Relaxed structures: Ti3Ru4Ni2Al3

The Ni and Ru atoms of Ti3Ru4Ni2Al3 were arranged in different patterns on the sites that they share. All patterns used one cell of 12 atoms with 6 of these sites, and the atoms and the lattice relaxed.

Ti3Ru4Ni2Al3 (P-3m1), P-3m1 order with 67% unlike pairs, relaxed in PBEsol (VASP):
{"group": "P-3m1", "cell": {"a": 4.216, "c": 10.316}, "sites": [["Al", "1b", 0, 0, 0.5], ["Al", "2d", "1/3", "2/3", 0.168], ["Ni", "2c", 0, 0, 0.2506], ["Ru", "2d", "1/3", "2/3", 0.4143], ["Ru", "2d", "1/3", "2/3", 0.9151], ["Ti", "1a", 0, 0, 0], ["Ti", "2d", "1/3", "2/3", 0.6666]]}

Ti3Ru4Ni2Al3 (P3m1), relaxed in PBEsol (VASP):
{"group": "P3m1", "cell": {"a": 4.218, "c": 10.315}, "sites": [["Al", "1a", 0, 0, 0.4975], ["Al", "1b", "1/3", "2/3", 0.1643], ["Al", "1c", "2/3", "1/3", 0.8337], ["Ni", "1a", 0, 0, 0.2468], ["Ni", "1b", "1/3", "2/3", 0.9172], ["Ru", "1a", 0, 0, 0.7541], ["Ru", "1b", "1/3", "2/3", 0.4099], ["Ru", "1c", "2/3", "1/3", 0.0814], ["Ru", "1c", "2/3", "1/3", 0.5823], ["Ti", "1a", 0, 0, 0.9985], ["Ti", "1b", "1/3", "2/3", 0.6654], ["Ti", "1c", "2/3", "1/3", 0.3327]]}

Ti3Ru4Ni2Al3 (P-3m1), P-3m1 order with 33% unlike pairs, spin-polarized, relaxed in r2SCAN (VASP):
{"group": "P-3m1", "cell": {"a": 4.241, "c": 10.391}, "sites": [["Al", "1a", 0, 0, 0], ["Al", "2d", "1/3", "2/3", 0.6672], ["Ni", "2d", "1/3", "2/3", 0.9177], ["Ru", "2c", 0, 0, 0.2422], ["Ru", "2d", "1/3", "2/3", 0.4128], ["Ti", "1b", 0, 0, 0.5], ["Ti", "2d", "1/3", "2/3", 0.1668]]}

Ti3Ru4Ni2Al3 (P-3m1), P-3m1 order with 33% unlike pairs, spin-polarized, relaxed in PBEsol (VASP):
{"group": "P-3m1", "cell": {"a": 4.221, "c": 10.328}, "sites": [["Al", "1a", 0, 0, 0], ["Al", "2d", "1/3", "2/3", 0.6678], ["Ni", "2d", "1/3", "2/3", 0.9166], ["Ru", "2c", 0, 0, 0.2428], ["Ru", "2d", "1/3", "2/3", 0.413], ["Ti", "1b", 0, 0, 0.5], ["Ti", "2d", "1/3", "2/3", 0.1663]]}
